Relaxed structures: Hg3Ga

In Hg3Ga, every Ga atom was replaced by Li or Cd. Each began in the structure of Hg3Ga, and the atoms and the lattice relaxed within its symmetry.

Hg3Ga (P63/mmc), unstable to distortion according to a learned potential, relaxed in PBE (GPAW):
{"group": "P6_3/mmc", "cell": {"a": 6.758, "c": 5.051}, "sites": [["Ga", "2d", "1/3", "2/3", 0.75], ["Hg", "6h", 0.1699, 0.3397, 0.25]]}

Hg3Ga (P63/mmc), unstable to distortion according to a learned potential, relaxed in r2SCAN (VASP):
{"group": "P6_3/mmc", "cell": {"a": 6.723, "c": 4.936}, "sites": [["Ga", "2d", "1/3", "2/3", 0.75], ["Hg", "6h", 0.1702, 0.3405, 0.25]]}

Hg3Li (P63/mmc), relaxed in PBE (GPAW):
{"group": "P6_3/mmc", "cell": {"a": 6.557, "c": 4.804}, "sites": [["Hg", "6h", 0.172, 0.3441, 0.25], ["Li", "2d", "1/3", "2/3", 0.75]]}

Hg3Cd (P63/mmc), unstable to distortion according to a learned potential, relaxed in PBE (GPAW) (doubtful):
{"group": "P6_3/mmc", "cell": {"a": 7.23, "c": 4.721}, "sites": [["Cd", "2d", "1/3", "2/3", 0.75], ["Hg", "6h", 0.1698, 0.3396, 0.25]]}

Hg3Cd (P63/mmc), unstable to distortion according to a learned potential, relaxed in r2SCAN (VASP):
{"group": "P6_3/mmc", "cell": {"a": 7.084, "c": 4.67}, "sites": [["Cd", "2d", "1/3", "2/3", 0.75], ["Hg", "6h", 0.1699, 0.3398, 0.25]]}

Hg3Li (P63/mmc), held on the lattice of Hg3Ga, relaxed in PBE (GPAW):
{"group": "P6_3/mmc", "cell": {"a": 6.758, "c": 5.051}, "sites": [["Hg", "6h", 0.171, 0.3421, 0.25], ["Li", "2d", "1/3", "2/3", 0.75]]}

Hg3Li (P63/mmc), held on the lattice of Hg3Ga, relaxed in r2SCAN (VASP):
{"group": "P6_3/mmc", "cell": {"a": 6.727, "c": 4.933}, "sites": [["Hg", "6h", 0.171, 0.3421, 0.25], ["Li", "2d", "1/3", "2/3", 0.75]]}
